Relaxed structures: NbVCO

The amount of P in NbVCO was varied, by putting it in place of one C atom in cells of 28 and 16 atoms. In each cell the atoms and the lattice relaxed.

P substituting for C in NbVCO (R3m), 14.3% P, relaxed in r2SCAN (VASP):
{"group": "R3", "cell": {"a": 8.275, "c": 15.304}, "sites": [["C", "9b", 0.0445, 0.8113, 0.6714], ["C", "9b", 0.1498, 0.4395, 0.9975], ["Nb", "3a", 0, 0, 0.2481], ["Nb", "9b", 0.0385, 0.813, 0.9282], ["Nb", "9b", 0.1496, 0.4322, 0.2556], ["O", "3a", 0, 0, 0.4993], ["O", "9b", 0.0483, 0.7644, 0.1709], ["O", "9b", 0.1402, 0.433, 0.5018], ["P", "3a", 0, 0, 0.0491], ["V", "3a", 0, 0, 0.7318], ["V", "9b", 0.0419, 0.8056, 0.3962], ["V", "9b", 0.0936, 0.3734, 0.7356]]}

P substituting for C in NbVCO (R3m), 14.3% P, relaxed in PBEsol (VASP):
{"group": "R3", "cell": {"a": 8.202, "c": 15.256}, "sites": [["C", "9b", 0.0421, 0.2273, 0.669], ["C", "9b", 0.1457, 0.7122, 0.9955], ["Nb", "3a", 0, 0, 0.754], ["Nb", "9b", 0.0511, 0.2348, 0.4123], ["Nb", "9b", 0.146, 0.7061, 0.7386], ["O", "3a", 0, 0, 0.501], ["O", "9b", 0.0409, 0.2322, 0.1631], ["O", "9b", 0.0982, 0.7121, 0.4958], ["P", "3a", 0, 0, 0.951], ["V", "3a", 0, 0, 0.2688], ["V", "9b", 0.0385, 0.4258, 0.5963], ["V", "9b", 0.1386, 0.7072, 0.2711]]}
